Crystal record: Nb2MnNi6As4 (Pmn21)

The starting structure is that of Ca2Ni7P4 (Pmn21), with the Ni on one of its sites replaced by Mn, P replaced by As, and Ca replaced by Nb.

VASP relaxed the atoms and the lattice in PBE, with PBE PAW potentials (Mn_pv, Ni_pv, As, Nb_pv), a 520 eV cutoff, Gaussian smearing of 0.1 eV and 7×3×3 k-points along the computed cell's own vectors. The spins are collinear and spin–orbit coupling is left out, so no moment has an orbital part. An atom's moment is the part within a sphere round it, so the atoms' moments needn't add up to the cell's. In a test, such moments on V to Ni lay typically 0.2 to 0.4 μB from measured ordered moments. In a test, a search of spin orders like the one below ended with antiparallel spins for three in four known antiferromagnets, and with parallel ones for seven in eight ferromagnets.

Computing times, on virtual CPUs of a shared Intel Xeon server
Method | k-points | Work | Runs | Total CPU time
PBE (VASP) | 7×3×3 | 1 cell of 26 atoms, relaxed | 11 | 14 h
A total includes any relaxation, mostly from another method's geometry, and further runs for band edges, spin states, other properties or references, whose cells and meshes can differ.

The PBE formation energy is against the pure elements, each relaxed by the same method, and has no fitted corrections. In a test on known compounds, such values lay typically 0.05 eV per atom from measured enthalpies, and over 0.18 in one case of ten. It doesn't show whether the crystal is stable against other compounds.

Net spin moment of the 26-atom cell: PBE gives 0.00 μB
Formation energy: PBE gives −0.253 eV/atom
Volume: PBE gives 13.69 Å³ per atom

In PBE the state given has antiparallel spins that cancel, and no gap or one of under 0.1 eV. Its spins started with sizes of 4 μB on Mn. The crystal was first relaxed from a start with parallel spins, and one other pattern of signs was then tried at that geometry. That lay 17 meV per atom of Mn below the first state, so it was relaxed in its turn and is the one given. The first had parallel spins, with a net moment of 5.99 μB for this cell. An order that wasn't tried may lie lower. The relaxation kept the symmetry of the atoms and their starting spins. Any distortions of under 0.02 Å were then averaged out.

The crystal is orthorhombic (Pmn21). Its 26-atom cell in JSON:
{"lattice_angstrom": [[3.6412, 0.0, 0.0], [0.0, 9.2184, 0.0], [0.0, 0.0, 10.6074]], "species": ["Mn", "Mn", "Ni", "Ni", "Ni", "Ni", "Ni", "Ni", "Ni", "Ni", "Ni", "Ni", "Ni", "Ni", "As", "As", "As", "As", "As", "As", "As", "As", "Nb", "Nb", "Nb", "Nb"], "fractional": [[0.0, 0.1063, 0.1067], [0.5, 0.8937, 0.6067], [0.0, 0.0532, 0.6935], [0.5, 0.9468, 0.1935], [0.0, 0.7286, 0.5076], [0.5, 0.2714, 0.0076], [0.0, 0.7485, 0.2655], [0.5, 0.2515, 0.7655], [0.0, 0.3343, 0.6152], [0.5, 0.6657, 0.1152], [0.0, 0.6731, 0.9125], [0.5, 0.3269, 0.4125], [0.0, 0.4108, 0.8459], [0.5, 0.5892, 0.3459], [0.0, 0.1615, 0.8891], [0.5, 0.8385, 0.3891], [0.0, 0.8459, 0.0693], [0.5, 0.1541, 0.5693], [0.0, 0.7914, 0.7249], [0.5, 0.2086, 0.2249], [0.0, 0.4886, 0.4542], [0.5, 0.5114, 0.9542], [0.0, 0.0604, 0.3989], [0.5, 0.9396, 0.8989], [0.0, 0.4424, 0.201], [0.5, 0.5576, 0.701]]}

Spin moments in μB, in the same order of atoms:
PBE: 2.59 −2.59 −0.16 0.16 −0.12 0.12 0.04 −0.04 0.01 −0.01 0.02 −0.02 0.01 0.00 −0.02 0.02 −0.01 0.01 0.03 −0.03 0.00 0.00 −0.11 0.11 0.08 −0.08